Crystal record: ScTaCoSi2 (C2/m)

ScTaCoSi2 was modelled from ScZrCoSi2 (C2/m) by replacing Zr by Ta.

The geometry is from r2SCAN (VASP, 450 eV cutoff) under symmetry constraints. Single-point runs followed with TPSS (VASP). Values from PBEsol (VASP) and the machine-learned potential PET-OMat-S follow a separate relaxation.

Computing times, on virtual CPUs of a shared Intel Xeon server
Method | k-points | One run
r2SCAN (VASP) | 9×9×4 | 2.6 min on 16 CPUs
PBEsol (VASP) | 9×9×4 | 2.6 min on 4 CPUs
TPSS (VASP) | 9×9×4 | 13 min on 6 CPUs
PET-OMat-S | n/a | under 1 s on 1 CPU
One run is the wall time to compute the 10-atom cell from scratch, at fixed geometry with those k-points, plus any analysis of its bands, orbitals and charges, which differs between methods.

The properties listed below are for a state with no moment on Co. The density of states is a broadened average over interpolated bands, and can be 20% or more from the value at the Fermi level itself.

The crystal is monoclinic (C2/m). Its primitive cell in fractional coordinates:
a, b, c = 5.13, 5.13, 9.105 Å; α, β, γ = 116.48°, 116.48°, 44.4°
Si 0.351 0.351 0.9227
Si 0.649 0.649 0.0773
Si 0.4851 0.4851 0.6231
Si 0.5149 0.5149 0.3769
Sc 0.0044 0.0044 0.177
Sc 0.9956 0.9956 0.823
Co 0.2772 0.2772 0.1286
Co 0.7228 0.7228 0.8714
Ta 0.1861 0.1861 0.591
Ta 0.8139 0.8139 0.409

Method | Formation energy (eV/atom) | Volume per atom (Å³) | Bulk modulus (GPa) | Density of states at E_F (states/eV per atom)
r2SCAN | −0.702 | 14.69 | n/a | 0.60
PBEsol | −0.784 | 14.49 | n/a | 0.68
PET-OMat-S | −0.713 | 14.87 | 163 | n/a
TPSS | n/a | n/a | n/a | 0.66

It has no band gap in r2SCAN, and the states at the Fermi level are mainly Co d and Ta d. The hybrid HSE06 in the program VASP has no result, as it failed a test of convergence.

At 0 K, PET-OMat-S finds no imaginary vibration in a supercell of 40 atoms.